Relaxed structures: Sn5C4Ge

One point defect at a time was put into Sn5C4Ge: C vacancy (site 1 of 4); C vacancy (site 4 of 4); Sn vacancy (site 5 of 5). The perfect cell has 30 atoms. Its lattice was held, and the atoms relaxed.

Sn5C4Ge (Cm), relaxed in r2SCAN+rVV10:
{"group": "Cm", "cell": {"a": 6.362, "b": 3.673, "c": 15.572, "beta": 97.83}, "sites": [["C", "2a", 0.0977, 0.5, 0.7935], ["C", "2a", 0.14, 0, 0.4206], ["C", "2a", 0.3688, 0.5, 0.6065], ["C", "2a", 0.4936, 0.5, 0.9798], ["Ge", "2a", 0.3978, 0, 0.1935], ["Sn", "2a", 0.0503, 0.5, 0.6511], ["Sn", "2a", 0.093, 0, 0.2791], ["Sn", "2a", 0.3215, 0.5, 0.4648], ["Sn", "2a", 0.3416, 0, 0.0239], ["Sn", "2a", 0.4457, 0.5, 0.8372]]}

Sn5C4Ge (Cm), relaxed in rVV10:
{"group": "Cm", "cell": {"a": 6.463, "b": 3.731, "c": 15.972, "beta": 97.75}, "sites": [["C", "2a", 0.0068, 0, 0.022], ["C", "2a", 0.1314, 0, 0.3933], ["C", "2a", 0.3593, 0.5, 0.578], ["C", "2a", 0.4026, 0, 0.2073], ["Ge", "2a", 0.1025, 0.5, 0.807], ["Sn", "2a", 0.0547, 0, 0.1636], ["Sn", "2a", 0.1589, 0.5, 0.9783], ["Sn", "2a", 0.1778, 0, 0.5335], ["Sn", "2a", 0.4063, 0.5, 0.7184], ["Sn", "2a", 0.4498, 0, 0.3486]]}

A neutral C vacancy (site 1 of 4) in Sn5C4Ge (Cm), 30-atom cell, relaxed in r2SCAN+rVV10:
29
Lattice="5.5093 -3.1808 0 5.5093 3.1808 0 -1.8364 1.0603 15.427" pbc="T T T"
Sn 1.829 -1.056 0.362
Sn 5.511 -1.072 0.367
Sn 3.684 2.125 0.367
Ge 5.516 -1.614 3.04
Ge 1.358 -0.784 3.028
Ge 4.156 2.392 3.04
Sn 3.672 -0.005 4.175
Sn 7.349 0.004 4.175
Sn -0.005 0.003 5.597
C 3.67 0 6.364
C 7.345 0.002 6.364
Sn 3.533 -2.04 7.094
Sn 5.507 0.902 7.087
Sn 1.972 1.141 7.087
C 3.658 -2.112 9.302
C 5.508 1.046 9.293
C 1.848 1.069 9.293
Sn 1.824 -1.053 9.988
Sn 5.511 -1.068 9.987
Sn 3.68 2.123 9.987
C 1.828 -1.055 12.194
C 5.514 -1.062 12.194
C 3.677 2.117 12.194
Sn 3.672 -2.12 12.866
Sn 1.838 1.061 12.887
Sn 5.509 1.059 12.887
C 3.673 -2.121 15.044
C 1.839 1.06 15.092
C 5.511 1.058 15.092

A neutral C vacancy (site 1 of 4) in Sn5C4Ge (Cm), 30-atom cell, relaxed in rVV10:
29
Lattice="5.5971 -3.2315 0 5.5971 3.2315 0 -1.8657 1.0772 15.8256" pbc="T T T"
Sn 1.862 -1.075 0.337
Sn 5.598 -1.083 0.34
Sn 3.736 2.156 0.34
Ge 5.6 -1.631 3.083
Ge 1.386 -0.8 3.077
Ge 4.213 2.429 3.083
Sn 3.731 -0.002 4.335
Sn 7.464 0.001 4.335
Sn -0.002 0.001 5.745
C 3.73 0 6.57
C 7.462 0.001 6.57
Sn 3.605 -2.081 7.311
Sn 5.596 0.933 7.307
Sn 1.99 1.15 7.307
C 1.879 1.086 9.549
C 5.597 1.061 9.549
C 3.716 -2.146 9.554
Sn 1.855 -1.071 10.257
Sn 5.599 -1.085 10.257
Sn 3.739 2.157 10.257
C 1.859 -1.073 12.5
C 5.601 -1.079 12.5
C 3.735 2.152 12.5
Sn 3.73 -2.154 13.192
Sn 1.867 1.078 13.205
Sn 5.597 1.076 13.205
C 3.731 -2.154 15.406
C 1.868 1.077 15.443
C 5.598 1.076 15.443

A neutral C vacancy (site 4 of 4) in Sn5C4Ge (Cm), 30-atom cell, relaxed in r2SCAN+rVV10:
29
Lattice="5.5093 -3.1808 0 5.5093 3.1808 0 -1.8364 1.0603 15.427" pbc="T T T"
Sn 5.591 -0.993 0.243
Sn 9.075 -0.998 0.198
Sn 7.328 2.016 0.243
Ge 5.469 -1.07 2.925
Ge 1.825 -1.02 2.925
Ge 3.699 2.106 2.892
Sn 7.349 -0.002 4.307
Sn 3.661 0.012 4.361
Sn 5.493 3.185 4.361
C -0.004 0.003 6.534
C 3.668 0.002 6.534
C 7.345 0.001 6.491
Sn 1.835 1.067 7.21
Sn 5.512 1.059 7.203
Sn 9.176 1.059 7.21
C 1.843 1.061 9.381
C 5.518 1.055 9.371
C 9.185 1.054 9.381
Sn 5.514 -1.059 10.075
Sn 3.687 2.112 10.082
Sn 7.347 2.116 10.075
C 1.853 -1.065 12.245
C 5.521 -1.072 12.245
C 3.688 2.112 12.261
Sn 3.686 -2.124 12.928
Sn 1.846 1.05 12.928
Sn 5.535 1.045 13.049
C 3.667 -2.108 15.126
C 1.822 1.059 15.126

A neutral C vacancy (site 4 of 4) in Sn5C4Ge (Cm), 30-atom cell, relaxed in rVV10:
29
Lattice="5.5971 -3.2315 0 5.5971 3.2315 0 -1.8657 1.0772 15.8256" pbc="T T T"
Sn 5.704 -1.006 0.195
Sn 9.207 -1.007 0.174
Sn 7.455 2.026 0.195
Ge 5.527 -1.1 2.987
Ge 1.851 -1.005 2.987
Ge 3.806 2.112 2.969
Sn 7.474 -0.006 4.44
Sn -0.008 0.013 4.56
Sn 3.716 0.001 4.56
C 7.463 0 6.672
C -0.002 0.002 6.756
C 3.729 0 6.756
Sn 1.865 1.09 7.431
Sn 5.607 1.072 7.424
Sn 9.317 1.071 7.431
C 1.87 1.082 9.627
C 5.605 1.072 9.621
C 9.327 1.072 9.627
Sn 5.599 -1.076 10.336
Sn 3.741 2.149 10.339
Sn 7.463 2.152 10.336
C 1.876 -1.076 12.534
C 5.602 -1.087 12.534
C 3.735 2.152 12.541
Sn 3.737 -2.156 13.236
Sn 1.87 1.073 13.236
Sn 5.608 1.071 13.347
C 3.729 -2.149 15.473
C 1.86 1.077 15.473

A neutral Sn vacancy (site 5 of 5) in Sn5C4Ge (Cm), 30-atom cell, relaxed in r2SCAN+rVV10:
29
Lattice="5.5093 -3.1808 0 5.5093 3.1808 0 -1.8364 1.0603 15.427" pbc="T T T"
Sn 5.553 -1.035 0.239
Sn 9.138 -1.035 0.24
Sn 7.345 2.07 0.239
Ge 5.475 -1.094 2.943
Ge 1.848 -1.014 2.943
Ge 3.699 2.106 2.943
Sn 7.335 0.006 4.315
Sn 3.685 0.005 4.392
Sn 5.511 3.168 4.392
C 3.68 0.003 6.539
C 7.34 0.003 6.484
C 5.51 3.173 6.539
Sn 1.837 1.068 7.212
Sn 5.517 1.056 7.248
Sn 9.176 1.056 7.212
C 1.836 1.065 9.347
C 9.178 1.058 9.347
C 5.512 1.059 9.419
Sn 1.85 -1.051 10.092
Sn 5.508 -1.077 10.092
Sn 3.66 2.128 10.091
C 5.508 -1.394 12.175
C 2.125 -0.892 12.175
C 3.381 2.289 12.174
Sn 3.672 -2.12 12.929
Sn 1.835 1.061 12.929
C 3.672 -2.12 15.129
C 1.836 1.061 15.129
C 5.509 1.06 15.175

A neutral Sn vacancy (site 5 of 5) in Sn5C4Ge (Cm), 30-atom cell, relaxed in rVV10:
29
Lattice="5.5971 -3.2315 0 5.5971 3.2315 0 -1.8657 1.0772 15.8256" pbc="T T T"
Sn 5.637 -1.05 0.21
Sn 9.282 -1.05 0.207
Sn 7.459 2.106 0.21
Ge 5.559 -1.118 3.016
Ge 1.882 -1.023 3.016
Ge 3.757 2.14 3.013
Sn 3.748 0.009 4.546
Sn 7.45 0.007 4.462
Sn 5.598 3.212 4.546
C 3.738 0.003 6.732
C 7.458 0.003 6.673
C 5.598 3.224 6.732
Sn 1.867 1.085 7.425
Sn 9.322 1.072 7.425
Sn 5.606 1.072 7.459
C 1.867 1.081 9.599
C 9.326 1.074 9.599
C 5.602 1.074 9.668
Sn 1.879 -1.07 10.361
Sn 5.597 -1.092 10.361
Sn 3.722 2.159 10.361
C 5.597 -1.397 12.483
C 2.143 -0.917 12.483
C 3.453 2.315 12.482
Sn 3.731 -2.154 13.231
Sn 1.865 1.077 13.231
C 3.728 -2.152 15.477
C 1.863 1.079 15.477
C 5.593 1.079 15.541
